Monoclinic Ba2ICl3 from first principles

Ba2ICl3 was built from CaI2 (C2/m) by replacing 75% of the I by Cl in an ordered pattern, then replacing Ca by Ba.

The geometry is from r2SCAN+rVV10 (our DFT code, 500 eV cutoff) under symmetry constraints. Single-point runs followed with G0W0@PBEsol (VASP).

Computing times, on virtual CPUs of a shared AMD EPYC server
Method | k-points | One run
r2SCAN+rVV10 (our DFT code) | 6×3×6 | 88 s on 2 CPUs
r2SCAN (our DFT code) | 6×3×6 | 84 s on 2 CPUs
DD-r2SCANH (VASP) | 3×2×3 | not given
HSE06 (VASP) | 3×2×3 | not given
G0W0@PBEsol (VASP) | 2×2×2 | not given
One run is the wall time to compute the 12-atom cell from scratch, at fixed geometry with those k-points, plus any analysis of its bands, orbitals and charges, which differs between methods. One run of DD-r2SCANH (VASP) leaves out the run for its permittivity. Semilocal runs correct the energies, forces and stresses of HSE06 (VASP) for a coarse k-mesh, and a single run's time leaves them out.

An atom moved by 2.1 Å as the cell relaxed, so its bonds may not be those that it was built with. The cell's proportions changed by 39% as it relaxed. The G0W0@PBEsol gap is rough, as its basis and k-mesh aren't fully converged. Spin-orbit coupling is left out of the properties listed below, though the crystal holds I. The formation energy's elemental references include the I2 molecule.

{"space_group": "Cm (No. 8)", "abc_angstrom": [21.058, 4.816, 8.174], "angles": [90, 93.24, 90], "sites": [["Ba", "2a", 0.9309, 0, 0.1696], ["Ba", "2a", 0.5485, 0, 0.6377], ["Ba", "2a", 0.211, 0, 0.0837], ["Ba", "2a", 0.8149, 0, 0.624], ["Cl", "2a", 0.2282, 0, 0.7136], ["I", "2a", 0.677, 0, 0.3707], ["Cl", "2a", 0.338, 0, 0.3464], ["Cl", "2a", 0.7909, 0, 0.0076], ["I", "2a", 0.4109, 0, 0.8542], ["Cl", "2a", 0.962, 0, 0.5397], ["Cl", "2a", 0.0751, 0, 0.8945], ["Cl", "2a", 0.5128, 0, 0.2581]]}

Property | r2SCAN+rVV10 | G0W0@PBEsol
Band gap (eV) | 4.54 | 6.07
Formation energy (eV/atom) | −2.785 | n/a
Volume per atom (Å³) | 34.49 | n/a
Harmonic-mean electron mass (m_e) | 1.286 | n/a

In r2SCAN+rVV10 the valence edge is mainly I p and Cl p.

At 0 K, r2SCAN+rVV10 finds no imaginary vibration at the zone centre, though rVV10 in our DFT code finds it unstable against strain.